Hf2Rh2Co2ZnGa (P-4m2)

Hf2Rh2Co2ZnGa was built from Hf2Ir2Co2ZnGa (P-4m2) by replacing Ir by Rh.

We optimised the atoms and lattice with plane-wave PBEsol in VASP, keeping the symmetry.

Computing times, on virtual CPUs of a shared Intel Xeon server
Method | k-points | One run
PBEsol (VASP) | 9×9×7 | not given
MS-B86bl (VASP) | 9×9×7 | not given
PBEsol+DMFT (w2dynamics) | 8×8×6 | 10 min on 8 CPUs
One run is the wall time to compute the 8-atom cell from scratch, at fixed geometry with those k-points, plus any analysis of its bands, orbitals and charges, which differs between methods. DMFT's k-points and times are for primitive cells, which can have fewer atoms, and one run covers its bands and all the iterations of its loop.

The properties listed below are for a state with no moment on Co. Bulk Hf2Rh2Co2ZnGa was computed without spin, since parallel spins gain little or nothing in it. At its relaxed geometry under PBEsol, an antiparallel start keeps its moments and ends about 5 meV per magnetic atom lower, which may be the k-mesh's error, so whether it is magnetic is left open. The density of states is a broadened average over interpolated bands, and can be 20% or more from the value at the Fermi level itself.

The crystal is tetragonal (P-4m2). Its primitive cell in extended XYZ format, in Å:
8
Lattice="4.3125 0 0 0 4.3125 0 0 0 6.0375" pbc="T T T"
Co 0 2.156 1.52
Co 2.156 0 4.517
Zn 2.156 2.156 0
Ga 0 0 3.019
Hf 0 0 0
Hf 2.156 2.156 3.019
Rh 0 2.156 4.52
Rh 2.156 0 1.517

Property | PBEsol
Formation energy (eV/atom) | −0.629
Volume per atom (Å³) | 14.04
Density of states at E_F (states/eV per atom) | 0.67

It has no band gap in PBEsol, and the states at the Fermi level are mainly Co d and Rh d. Dynamical mean-field theory (PBEsol+DMFT in w2dynamics; U = 7.3 eV and J = 0.88 eV on Co d; U = 4.5 eV and J = 0.67 eV on Rh d) describes the paramagnet at 600 K. Such results depend on U and J. The paramagnet is a Fermi liquid. It has a mass enhancement of 1.4 and no large unscreened d moment.